Relaxed structures: Pt5Al

In Pt5Al, every Pt atom was replaced by Co, Pd or Au. Each began in the structure of Pt5Al, and the atoms and the lattice relaxed within its symmetry.

Pt5Al (P4/mmm), relaxed in PBEsol:
{"group": "P4/mmm", "cell": {"a": 2.783, "c": 11.403}, "sites": [["Al", "1d", 0.5, 0.5, 0.5], ["Pt", "1a", 0, 0, 0], ["Pt", "2g", 0, 0, 0.3516], ["Pt", "2h", 0.5, 0.5, 0.1706]]}

Pd5Al (P4/mmm), relaxed in PBEsol:
{"group": "P4/mmm", "cell": {"a": 2.807, "c": 10.92}, "sites": [["Al", "1d", 0.5, 0.5, 0.5], ["Pd", "1a", 0, 0, 0], ["Pd", "2g", 0, 0, 0.3538], ["Pd", "2h", 0.5, 0.5, 0.1732]]}

Au5Al (P4/mmm), relaxed in PBEsol:
{"group": "P4/mmm", "cell": {"a": 3.354, "c": 8.877}, "sites": [["Al", "1d", 0.5, 0.5, 0.5], ["Au", "1a", 0, 0, 0], ["Au", "2g", 0, 0, 0.3461], ["Au", "2h", 0.5, 0.5, 0.1719]]}

Co5Al (P4/mmm), held on the lattice of Pt5Al, spin-polarized, relaxed in PBEsol:
{"group": "P4/mmm", "cell": {"a": 2.783, "c": 11.402}, "sites": [["Al", "1d", 0.5, 0.5, 0.5], ["Co", "1a", 0, 0, 0], ["Co", "2g", 0, 0, 0.3073], ["Co", "2h", 0.5, 0.5, 0.1607]]}

Co5Al (P4/mmm), held on the lattice of Pt5Al, spin-polarized, relaxed in r2SCAN:
{"group": "P4/mmm", "cell": {"a": 2.795, "c": 11.468}, "sites": [["Al", "1d", 0.5, 0.5, 0.5], ["Co", "1a", 0, 0, 0], ["Co", "2g", 0, 0, 0.3261], ["Co", "2h", 0.5, 0.5, 0.1574]]}
